Computed properties of Nb3Cr (Immm)

Nb3Cr was built from V3Cr (Immm) by replacing V by Nb, then relaxing it anew from a structure of space group Immm.

How was it computed?
The geometry is from r2SCAN (our DFT code, 500 eV cutoff) under symmetry constraints. Values from the hybrid HSE06 (our DFT code) and PBEsol (our DFT code) follow a separate relaxation.

Computing times, on virtual CPUs of a shared AMD EPYC server
Method | k-points | One run
r2SCAN (our DFT code) | 12×12×12 | 72 s on 1 CPU
r2SCAN (VASP) | 12×12×12 | not given
PBEsol (our DFT code) | 12×12×12 | 37 s on 1 CPU
r2SCAN (our DFT code, second run) | 12×12×12 | 47 s on 1 CPU
r2SCAN-L (VASP) | 12×12×12 | not given
HSE06 (our DFT code) | 11×11×11 | 33 s on 8 CPUs
RPA@r2SCAN (VASP) | n/a | not given
One run is the wall time to compute the 4-atom cell from scratch, at fixed geometry with those k-points, plus any analysis of its bands, orbitals and charges, which differs between methods. The RPA's time for a cell covers about twenty starts of its program, on the primitive cell and several k-meshes, which count as one run.

The properties listed below are for a state with no moment on Cr. HSE06 tends to make a metal's bands too wide and its moments too large, so a GGA is often nearer to measurement. The density of states is a broadened average over interpolated bands, and can be 20% or more from the value at the Fermi level itself.

What does the calculation predict?
Formation energy (eV/atom): r2SCAN gives 0.139, HSE06 gives 0.302, PBEsol gives 0.075
Volume per atom (Å³): r2SCAN gives 16.41, HSE06 gives 16.27, PBEsol gives 15.97
Bulk modulus (GPa): PBEsol gives 196
Density of states at E_F (states/eV per atom): r2SCAN gives 1.03, HSE06 gives 0.74, PBEsol gives 1.08
Shear modulus (GPa): PBEsol gives 23

It has no band gap in r2SCAN, and the states at the Fermi level are mainly Nb d and Cr d. It has none in HSE06 either.

What is known of its stability?
At 0 K, PBEsol finds no imaginary vibration at the zone centre, though the machine-learned potential SevenNet-l3i5 finds almost no stiffness against one strain. In r2SCAN another structure, of space group P4/mmm, lies 13 meV/atom lower. The RPA's numerical error is about 5 meV per atom in a crystal with a clear gap and 15 in one without, or at times three times that, so it doesn't resolve smaller differences. Its formation energies count from magnetic elements whose own energies can be 0.1 to 0.2 eV per atom off. In RPA@r2SCAN (VASP), at the r2SCAN geometry, this crystal's formation energy from the elements is 0.064 eV/atom, and another structure, of space group P4/mmm, lies 14 meV/atom lower.

Where are the atoms?
The crystal is orthorhombic (Immm). Its primitive cell in JSON:
{"lattice_angstrom": [[-3.1804, 0.0, 0.0], [0.0, 4.5566, 0.0], [1.5902, -2.2783, -4.5296]], "species": ["Nb", "Nb", "Nb", "Cr"], "fractional": [[0.0, 0.0, 0.0], [0.2354, 0.7354, 0.4708], [0.7646, 0.2646, 0.5292], [0.5, 0.5, 0.0]]}